Relaxed structures: RbMg4ScAs4

One point defect at a time was put into RbMg4ScAs4: Mg vacancy (7-fold site); Sc-on-Mg antisite (7-fold site); Sc interstitial. The perfect cell has 30 atoms. Its lattice was held, and the atoms relaxed.

A neutral Mg vacancy (7-fold site) in RbMg4ScAs4 (P2/m), 30-atom cell, spin-polarized, relaxed in PBEsol (VASP):
29
Lattice="7.0561 -4.3239 0.036 0.0376 4.3239 7.6465 -7.0561 -8.6478 -0.036" pbc="T T T"
Mg 4.592 -6.48 1.266
Mg -2.485 -6.643 1.387
As 1.922 -6.491 1.385
Mg 4.492 -1.968 1.404
As -5.116 -6.657 1.576
As 1.868 -2.015 1.564
Mg -4.35 -4.355 2.518
Mg 2.698 -4.291 2.531
As -1.564 -4.331 2.714
As -1.322 -8.643 2.757
As 5.442 -4.307 2.756
Sc -6.976 -6.499 3.736
Sc 0.057 -2.138 3.731
Sc 0.085 -6.498 3.804
As 1.607 0.001 4.716
As 1.624 -4.368 4.907
As -5.413 -4.288 4.911
Mg 4.297 0.027 4.938
Mg 4.392 -4.356 5.138
Mg -2.642 -4.318 5.094
As 5.13 -2.123 6.215
As -1.969 -6.511 6.253
As -1.886 -2.176 6.313
Mg 2.473 -2.148 6.304
Mg -4.596 -6.473 6.375
Mg -4.528 -2.198 6.456
Rb -0.025 -8.609 7.638
Rb 0.07 -4.395 7.614
Rb 0.031 0.021 7.608

A neutral Sc-on-Mg antisite (7-fold site) in RbMg4ScAs4 (P2/m), 30-atom cell, spin-polarized, relaxed in PBEsol (VASP):
30
Lattice="7.0561 -4.3239 0.036 0.0376 4.3239 7.6465 -7.0561 -8.6478 -0.036" pbc="T T T"
Rb 0 -8.658 0.029
Rb 0.025 -4.309 0.002
Mg -2.393 -6.44 1.234
As -5.059 -6.505 1.318
Mg 4.598 -6.482 1.328
Mg 4.64 -2.211 1.275
As 1.928 -6.485 1.416
As 1.971 -2.145 1.377
Sc -4.319 -8.647 2.516
Mg -4.348 -4.332 2.513
Mg 2.697 -4.317 2.563
As -1.653 -8.657 2.745
As -1.575 -4.319 2.722
As 5.472 -4.324 2.769
Sc 0.053 -6.451 3.824
Sc -0.091 -2.189 3.906
Sc 6.955 -2.165 3.988
As -5.448 -4.32 4.862
As 1.607 -4.324 4.925
As 1.627 -0.005 4.899
Mg -2.673 -4.329 5.075
Mg 4.366 -4.325 5.116
Mg 4.392 0.005 5.191
As -1.874 -6.472 6.226
As -1.86 -2.159 6.202
Mg -4.556 -6.456 6.303
Mg -4.554 -2.172 6.29
As 5.17 -2.179 6.278
Mg 2.474 -2.182 6.384
Rb 7.084 -0.002 7.669

A neutral Sc interstitial in RbMg4ScAs4 (P2/m), 30-atom cell, spin-polarized, relaxed in PBEsol (VASP):
{"group": "P-1", "cell": {"a": 8.276, "b": 8.784, "c": 11.161, "alpha": 112.76, "beta": 97.71, "gamma": 104.46}, "sites": [["As", "2i", 0.0906, 0.8174, 0.3623], ["As", "2i", 0.1424, 0.3641, 0.3687], ["As", "2i", 0.2073, 0.6454, 0.9712], ["As", "2i", 0.261, 0.1612, 0.9606], ["As", "2i", 0.4282, 0.8228, 0.7105], ["As", "2i", 0.4664, 0.3483, 0.6815], ["Mg", "2i", 0.1382, 0.6712, 0.519], ["Mg", "2i", 0.1499, 0.7997, 0.8121], ["Mg", "2i", 0.1555, 0.1677, 0.5037], ["Mg", "2i", 0.1992, 0.3264, 0.8188], ["Mg", "2i", 0.4686, 0.6391, 0.8408], ["Mg", "2i", 0.4977, 0.8171, 0.1746], ["Rb", "1f", 0.5, 0, 0.5], ["Rb", "2i", 0.154, 0.9972, 0.1636], ["Sc", "1d", 0.5, 0, 0], ["Sc", "1h", 0.5, 0.5, 0.5], ["Sc", "2i", 0.162, 0.5218, 0.1825]]}
